Relaxed structures: Nb4FeSe8

Sheets with different numbers of (100) layers were taken from layered Nb4FeSe8, stacked as in the bulk. Indices refer to the conventional cell of the ordered crystal (C2/m). Each sheet stands free in vacuum, and its atoms and in-plane lattice relaxed.

A sheet of Nb4FeSe8 (C2/m), 1 layer, relaxed in PBE+D3(BJ) (GPAW):
13
Lattice="3.4302 0 0 0 5.9107 0 0 0 22.3731" pbc="T T F"
Se 0 2.021 6.49
Se 1.715 4.958 6.539
Nb 0 0.102 8.185
Nb 1.715 2.918 8.23
Se 1.715 4.946 9.845
Se 0 2.019 9.927
Fe 0 0 11.187
Se 0 3.892 12.447
Se 1.715 0.965 12.528
Nb 1.715 2.992 14.143
Nb 0 5.809 14.188
Se 1.715 0.953 15.834
Se 0 3.889 15.883

A sheet of Nb4FeSe8 (C2/m), 2 layers, relaxed in PBE+D3(BJ) (GPAW) (doubtful):
26
Lattice="3.4303 0 0 0 5.9112 0 0 0 34.5166" pbc="T T F"
Se 0 2.023 6.496
Se 1.715 4.962 6.543
Nb 0 0.102 8.19
Nb 1.715 2.925 8.234
Se 0 2.022 9.927
Se 1.715 4.949 9.851
Fe 0 0.007 11.183
Se 0 3.893 12.45
Se 1.715 0.966 12.531
Nb 1.715 2.995 14.155
Nb 0 5.81 14.198
Se 1.715 0.959 15.827
Se 0 3.893 15.877
Se 1.715 4.92 18.64
Se 0 1.944 18.69
Nb 1.715 3.004 20.318
Nb 0 5.819 20.362
Se 0 1.937 21.985
Se 1.715 4.921 22.067
Fe 1.715 2.895 23.333
Se 1.715 0.88 24.59
Se 0 3.865 24.666
Nb 1.715 2.801 26.327
Nb 0 5.889 26.283
Se 1.715 0.879 28.021
Se 0 3.852 27.974
